Relaxed structures: Y3NiSn5

In Y3NiSn5, one Sn atom in 15 (9-fold site) was replaced by Al, In or Bi. All runs used one cell of 27 atoms, in which the atoms and the lattice relaxed.

Y3NiSn5 (P31m), relaxed in r2SCAN+SOC:
{"group": "P31m", "cell": {"a": 7.757, "c": 4.217}, "sites": [["Ni", "1a", 0, 0, 0.9996], ["Sn", "2b", "1/3", "2/3", 0.5003], ["Sn", "3c", 0, 0.232, 0.4997], ["Y", "3c", 0, 0.6258, 0.0002]]}

Y3NiSn5 (started in P31m), relaxed in HSE06:
{"group": "P-62m", "cell": {"a": 7.722, "c": 4.232}, "sites": [["Ni", "1b", 0, 0, 0.5], ["Sn", "2c", "1/3", "2/3", 0], ["Sn", "3f", 0, 0.2327, 0], ["Y", "3g", 0, 0.6248, 0.5]]}

Al substituting for Sn (9-fold site) in Y3NiSn5 (P31m), 1 in 15, relaxed in r2SCAN:
{"group": "R3", "cell": {"a": 13.292, "c": 12.727}, "sites": [["Al", "3a", 0, 0, 0.4988], ["Ni", "9b", 0.0061, 0.3347, 0.3329], ["Sn", "3a", 0, 0, 0.1671], ["Sn", "3a", 0, 0, 0.8346], ["Sn", "9b", 0.0067, 0.6718, 0.8332], ["Sn", "9b", 0.1474, 0.4097, 0.8327], ["Sn", "9b", 0.1544, 0.4067, 0.5014], ["Sn", "9b", 0.1715, 0.4284, 0.166], ["Y", "9b", 0.0807, 0.8726, 0.3336], ["Y", "9b", 0.0813, 0.8761, 0.6661], ["Y", "9b", 0.0875, 0.8772, 0.0006]]}

Al substituting for Sn (9-fold site) in Y3NiSn5 (P31m), 1 in 15, relaxed in PBEsol:
{"group": "R3", "cell": {"a": 13.167, "c": 12.554}, "sites": [["Al", "3a", 0, 0, 0.4988], ["Ni", "9b", 0.0052, 0.3336, 0.3331], ["Sn", "3a", 0, 0, 0.1669], ["Sn", "3a", 0, 0, 0.8344], ["Sn", "9b", 0.0049, 0.6703, 0.8332], ["Sn", "9b", 0.1501, 0.4106, 0.8324], ["Sn", "9b", 0.1555, 0.4084, 0.5015], ["Sn", "9b", 0.1698, 0.4264, 0.1662], ["Y", "9b", 0.0808, 0.8728, 0.3334], ["Y", "9b", 0.0813, 0.8758, 0.6663], ["Y", "9b", 0.0863, 0.8764, 0.0005]]}

Al substituting for Sn (9-fold site) in Y3NiSn5 (P31m), 1 in 15, relaxed in r2SCAN+SOC:
{"group": "R3", "cell": {"a": 13.293, "c": 12.717}, "sites": [["Al", "3a", 0, 0, 0.1654], ["Ni", "9b", 0.0065, 0.3352, 0.9995], ["Sn", "3a", 0, 0, 0.5015], ["Sn", "3a", 0, 0, 0.8338], ["Sn", "9b", 0.0068, 0.6719, 0.5], ["Sn", "9b", 0.1474, 0.4097, 0.4994], ["Sn", "9b", 0.1544, 0.4067, 0.168], ["Sn", "9b", 0.1716, 0.4286, 0.8326], ["Y", "9b", 0.0807, 0.8725, 0.0002], ["Y", "9b", 0.0811, 0.876, 0.3328], ["Y", "9b", 0.0877, 0.8772, 0.6673]]}

Al substituting for Sn (9-fold site) in Y3NiSn5 (P31m), 1 in 15, relaxed in HSE06:
{"group": "R3", "cell": {"a": 13.237, "c": 12.754}, "sites": [["Al", "3a", 0, 0, 0.1649], ["Ni", "9b", 0.0051, 0.3347, 0.9995], ["Sn", "3a", 0, 0, 0.5016], ["Sn", "3a", 0, 0, 0.8341], ["Sn", "9b", 0.0055, 0.6714, 0.5], ["Sn", "9b", 0.1488, 0.4097, 0.4993], ["Sn", "9b", 0.1543, 0.4073, 0.1681], ["Sn", "9b", 0.1713, 0.4277, 0.8324], ["Y", "9b", 0.0807, 0.876, 0.3328], ["Y", "9b", 0.081, 0.8727, 0], ["Y", "9b", 0.086, 0.8763, 0.6676]]}

In substituting for Sn (9-fold site) in Y3NiSn5 (P31m), 1 in 15, relaxed in r2SCAN:
{"group": "R3", "cell": {"a": 13.392, "c": 12.696}, "sites": [["In", "3a", 0, 0, 0.4989], ["Ni", "9b", 0.0005, 0.336, 0.0001], ["Sn", "3a", 0, 0, 0.167], ["Sn", "3a", 0, 0, 0.8337], ["Sn", "9b", 0, 0.666, 0.4999], ["Sn", "9b", 0.1533, 0.4101, 0.8332], ["Sn", "9b", 0.1543, 0.4093, 0.5009], ["Sn", "9b", 0.1595, 0.417, 0.1661], ["Y", "9b", 0.0835, 0.8748, 0.6681], ["Y", "9b", 0.0838, 0.8734, 0.3314], ["Y", "9b", 0.0851, 0.8762, 0.0004]]}

In substituting for Sn (9-fold site) in Y3NiSn5 (P31m), 1 in 15, relaxed in PBEsol:
{"group": "R3", "cell": {"a": 13.259, "c": 12.531}, "sites": [["In", "3a", 0, 0, 0.1656], ["Ni", "9b", 0.0003, 0.3356, 0.6668], ["Sn", "3a", 0, 0, 0.5003], ["Sn", "3a", 0, 0, 0.8338], ["Sn", "9b", 0.0002, 0.6663, 0.1666], ["Sn", "9b", 0.1549, 0.4108, 0.4999], ["Sn", "9b", 0.1554, 0.4103, 0.1675], ["Sn", "9b", 0.16, 0.4166, 0.8328], ["Y", "9b", 0.0833, 0.8746, 0.3345], ["Y", "9b", 0.0836, 0.8734, 0.9984], ["Y", "9b", 0.0845, 0.8759, 0.667]]}

In substituting for Sn (9-fold site) in Y3NiSn5 (P31m), 1 in 15, relaxed in r2SCAN+SOC:
{"group": "R3", "cell": {"a": 13.39, "c": 12.688}, "sites": [["In", "3a", 0, 0, 0.1657], ["Ni", "9b", 0.0004, 0.3361, 0.6668], ["Sn", "3a", 0, 0, 0.5004], ["Sn", "3a", 0, 0, 0.8336], ["Sn", "9b", 0, 0.6659, 0.1665], ["Sn", "9b", 0.1532, 0.4101, 0.4999], ["Sn", "9b", 0.1543, 0.4093, 0.1676], ["Sn", "9b", 0.1596, 0.4171, 0.8328], ["Y", "9b", 0.0835, 0.8747, 0.3348], ["Y", "9b", 0.0837, 0.8733, 0.998], ["Y", "9b", 0.0852, 0.8763, 0.667]]}

In substituting for Sn (9-fold site) in Y3NiSn5 (P31m), 1 in 15, relaxed in HSE06:
{"group": "R3", "cell": {"a": 13.332, "c": 12.731}, "sites": [["In", "3a", 0, 0, 0.4989], ["Ni", "9b", 0.0011, 0.3364, 0.0001], ["Sn", "3a", 0, 0, 0.1672], ["Sn", "3a", 0, 0, 0.8335], ["Sn", "9b", 0.0003, 0.6663, 0.4999], ["Sn", "9b", 0.1542, 0.4102, 0.8333], ["Sn", "9b", 0.1544, 0.4096, 0.5009], ["Sn", "9b", 0.1601, 0.417, 0.166], ["Y", "9b", 0.0832, 0.8745, 0.6681], ["Y", "9b", 0.0833, 0.8731, 0.3315], ["Y", "9b", 0.0842, 0.876, 0.0004]]}

Bi substituting for Sn (9-fold site) in Y3NiSn5 (P31m), 1 in 15, relaxed in r2SCAN:
{"group": "R3", "cell": {"a": 13.542, "c": 12.607}, "sites": [["Bi", "3a", 0, 0, 0.5007], ["Ni", "9b", 0.0054, 0.3387, 0.6666], ["Sn", "3a", 0, 0, 0.1689], ["Sn", "3a", 0, 0, 0.8301], ["Sn", "9b", 0.0005, 0.6691, 0.4999], ["Sn", "9b", 0.147, 0.4017, 0.1667], ["Sn", "9b", 0.1546, 0.4129, 0.4985], ["Sn", "9b", 0.1577, 0.411, 0.835], ["Y", "9b", 0.0809, 0.8748, 0.9997], ["Y", "9b", 0.0867, 0.874, 0.666], ["Y", "9b", 0.0872, 0.8762, 0.3342]]}

Bi substituting for Sn (9-fold site) in Y3NiSn5 (P31m), 1 in 15, relaxed in PBEsol:
{"group": "R3", "cell": {"a": 13.397, "c": 12.452}, "sites": [["Bi", "3a", 0, 0, 0.1674], ["Ni", "9b", 0.0048, 0.3374, 0.3333], ["Sn", "3a", 0, 0, 0.4969], ["Sn", "3a", 0, 0, 0.8354], ["Sn", "9b", 0.0001, 0.6684, 0.1665], ["Sn", "9b", 0.1492, 0.4035, 0.8332], ["Sn", "9b", 0.1561, 0.4131, 0.1652], ["Sn", "9b", 0.1583, 0.4115, 0.5018], ["Y", "9b", 0.0813, 0.8751, 0.6663], ["Y", "9b", 0.0861, 0.8737, 0.333], ["Y", "9b", 0.0864, 0.8757, 0.0006]]}

Bi substituting for Sn (9-fold site) in Y3NiSn5 (P31m), 1 in 15, relaxed in r2SCAN+SOC:
{"group": "R3", "cell": {"a": 13.55, "c": 12.585}, "sites": [["Bi", "3a", 0, 0, 0.1673], ["Ni", "9b", 0.0062, 0.3393, 0.3332], ["Sn", "3a", 0, 0, 0.4966], ["Sn", "3a", 0, 0, 0.8359], ["Sn", "9b", 0.0006, 0.6693, 0.1665], ["Sn", "9b", 0.1466, 0.401, 0.8335], ["Sn", "9b", 0.1545, 0.4131, 0.165], ["Sn", "9b", 0.158, 0.4109, 0.5018], ["Y", "9b", 0.0804, 0.8745, 0.6664], ["Y", "9b", 0.0866, 0.874, 0.3325], ["Y", "9b", 0.0874, 0.8765, 0.0011]]}

Bi substituting for Sn (9-fold site) in Y3NiSn5 (P31m), 1 in 15, relaxed in HSE06:
{"group": "R3", "cell": {"a": 13.479, "c": 12.645}, "sites": [["Bi", "3a", 0, 0, 0.1677], ["Ni", "9b", 0.0013, 0.3283, 0.6664], ["Sn", "3a", 0, 0, 0.4961], ["Sn", "3a", 0, 0, 0.8362], ["Sn", "9b", 0.0002, 0.6681, 0.1667], ["Sn", "9b", 0.1484, 0.402, 0.8335], ["Sn", "9b", 0.1549, 0.413, 0.1649], ["Sn", "9b", 0.1575, 0.4112, 0.5017], ["Y", "9b", 0.0798, 0.8746, 0.6662], ["Y", "9b", 0.0861, 0.8754, 0.0015], ["Y", "9b", 0.0866, 0.8738, 0.3324]]}
